Relaxed structures: Si12ON15

A second O atom was put on N sites at different distances from the first, in O-doped Si3N4. All runs used one cell of 28 atoms, in which the atoms and the lattice relaxed.

Si12ON15 (P1), spin-polarized, relaxed in PBE:
28
Lattice="-0.0347 -0.0956 5.7149 7.819 0.0125 -0.0482 3.9206 6.7978 -0.139" pbc="T T T"
N 3.927 6.759 -0.129
N 7.797 4.458 0.772
Si 9.209 3.464 0.998
Si 6.197 3.836 1.017
Si 7.988 6.159 1.054
N 6.557 2.13 1.243
N 10.472 4.661 1.188
N 6.35 6.746 1.201
N 9.082 2.563 2.511
N 5.46 4.468 2.499
Si 7.531 1.769 2.636
Si 5.491 6.212 2.633
N 8.829 6.399 2.583
Si 10.394 5.629 2.663
N 7.748 0.045 2.81
N 3.979 2.154 3.655
Si 5.259 3.335 3.821
O 6.754 2.586 3.851
Si 2.365 2.812 3.901
Si 4.122 0.448 4.029
N 2.728 4.532 4.081
N 2.433 -0.036 4.176
N 1.688 2.242 5.448
N 5.08 4.059 5.408
N 4.823 0.082 5.601
Si 1.605 0.487 5.63
Si 6.361 0.901 5.648
Si 3.585 4.956 5.559

Si6ON7 (P1), close pair, relaxed in PBE:
28
Lattice="-0.0562 -0.114 5.7311 7.8289 -0.0034 -0.078 3.912 6.7474 -0.1769" pbc="T T T"
N 3.907 6.721 -0.135
N 7.771 4.338 0.778
Si 9.23 3.396 0.94
Si 6.152 3.823 1.035
Si 7.974 6.057 1.029
N 10.454 4.611 1.134
N 6.331 6.643 1.149
O 6.518 2.086 1.293
N 9.134 2.458 2.423
N 5.344 4.421 2.472
Si 10.375 5.563 2.621
Si 5.458 6.16 2.594
N 8.8 6.298 2.557
Si 7.559 1.768 2.671
N 7.729 0.05 2.794
N 3.984 2.108 3.635
O 6.9 2.874 3.667
Si 5.285 3.269 3.838
Si 2.374 2.76 3.874
Si 4.133 0.411 4.055
N 2.707 4.483 4.069
N 2.422 -0.069 4.176
Si 6.309 0.884 5.442
N 1.672 2.196 5.421
N 5.044 3.98 5.427
N 4.799 0.007 5.644
Si 1.582 0.438 5.63
Si 3.546 4.905 5.56

Si6ON7 (P1), middle pair, relaxed in PBE:
28
Lattice="-0.0505 -0.1428 5.72 7.8176 -0.0049 -0.0701 3.9049 6.7747 -0.2065" pbc="T T T"
N 4.818 0.065 -0.044
N 7.75 4.364 0.738
Si 9.172 3.444 0.977
Si 6.142 3.764 1.009
Si 7.94 6.071 1.031
N 10.459 4.587 1.12
N 6.314 6.702 1.13
N 6.489 2.06 1.2
N 9.096 2.447 2.407
N 5.409 4.449 2.47
N 8.777 6.28 2.539
Si 7.473 1.726 2.583
Si 10.359 5.575 2.605
Si 5.462 6.192 2.583
N 7.727 0.009 2.789
N 3.994 2.137 3.629
O 6.902 2.769 3.733
Si 2.402 2.758 3.774
Si 5.32 3.295 3.812
N 2.672 4.465 4.046
Si 4.27 0.453 4.087
N 2.445 0.032 4.159
O 1.663 2.195 5.424
N 5.057 4.019 5.386
Si 6.243 0.852 5.492
Si 3.549 4.902 5.515
N 3.842 6.61 5.507
Si 1.581 0.33 5.616

Si6ON7 (P1), far pair, relaxed in PBE:
28
Lattice="-0.0642 -0.1386 5.6932 7.8794 0.0385 -0.0876 3.9737 6.8292 -0.209" pbc="T T T"
N 11.822 6.823 -0.282
N 4.817 0.149 -0.016
N 7.854 4.459 0.737
Si 9.284 3.472 0.899
Si 6.249 3.853 0.952
Si 8 6.162 1.029
N 10.558 4.663 1.078
N 6.359 6.758 1.131
N 6.599 2.147 1.153
N 9.165 2.537 2.399
N 5.479 4.5 2.421
Si 10.478 5.638 2.544
Si 5.469 6.229 2.539
N 8.896 6.372 2.512
Si 7.573 1.806 2.557
N 7.75 0.065 2.744
N 4.021 2.165 3.571
O 6.857 2.722 3.732
Si 5.315 3.369 3.747
Si 2.394 2.777 3.821
Si 4.718 0.639 4.044
N 2.748 4.503 3.999
O 6.22 6.727 3.962
N 5.107 4.074 5.332
N 1.694 2.18 5.36
Si 3.587 4.931 5.479
Si 1.532 0.441 5.606
Si 6.313 0.832 5.576

Si3N4 (P1), relaxed in PBE:
28
Lattice="-0.0014 -0.0008 5.6629 7.811 -0.001 -0.0022 3.9049 6.7623 -0.0027" pbc="T T T"
N 7.81 4.506 0.795
Si 9.168 3.463 1.112
Si 6.226 3.856 1.11
Si 8.035 6.205 1.109
N 6.6 2.156 1.325
N 10.456 4.634 1.323
N 6.376 6.733 1.324
N 8.975 2.636 2.655
N 5.605 4.43 2.654
N 8.844 6.453 2.654
Si 7.492 1.711 2.765
Si 10.388 5.631 2.76
Si 5.548 6.177 2.762
N 3.906 6.76 2.767
N 3.905 2.254 3.63
Si 4.129 0.555 3.944
Si 2.321 2.906 3.942
Si 5.262 3.299 3.942
N 2.469 0.028 4.159
N 6.549 2.127 4.157
N 2.693 4.607 4.157
N 4.941 0.308 5.488
N 1.702 2.333 5.488
N 5.072 4.122 5.486
Si 1.641 0.585 5.596
Si 6.486 1.129 5.593
Si 3.589 5.047 5.595
N 3.906 6.76 5.598
